Relaxed structures: GeSe

In GeSe, a fraction x of the Se atoms was replaced by S. Every composition used one cell of 8 atoms with 4 of these sites, and the atoms and the lattice relaxed.

Ge4Se3S (R3m), relaxed in rev-vdW-DF2 (VASP):
{"group": "R3m", "cell": {"a": 7.847, "c": 10.186}, "sites": [["Ge", "3a", 0, 0, 0.0063], ["Ge", "9b", 0.0128, 0.5064, 0.0054], ["S", "3a", 0, 0, 0.4632], ["Se", "9b", 0.1672, 0.3344, 0.8101]]}

Ge2SeS (Pm), relaxed in rev-vdW-DF2 (VASP):
{"group": "Pm", "cell": {"a": 4.059, "b": 3.878, "c": 5.619, "beta": 93.52}, "sites": [["Ge", "1a", 0.9752, 0, 0.9945], ["Ge", "1b", 0.499, 0.5, 0.5183], ["S", "1b", 0.5664, 0.5, 0.964], ["Se", "1a", 0.0434, 0, 0.4812]]}

Ge4SeS3 (R3m), relaxed in rev-vdW-DF2 (VASP):
{"group": "R3m", "cell": {"a": 7.674, "c": 10.059}, "sites": [["Ge", "3a", 0, 0, 0.0073], ["Ge", "9b", 0.172, 0.344, 0.34], ["S", "9b", 0.0025, 0.5013, 0.4692], ["Se", "3a", 0, 0, 0.4811]]}

GeS (R3m), relaxed in rev-vdW-DF2 (VASP):
{"group": "R3m", "cell": {"a": 3.796, "c": 9.871}, "sites": [["Ge", "3a", 0, 0, 0.9938], ["S", "3a", 0, 0, 0.5272]]}
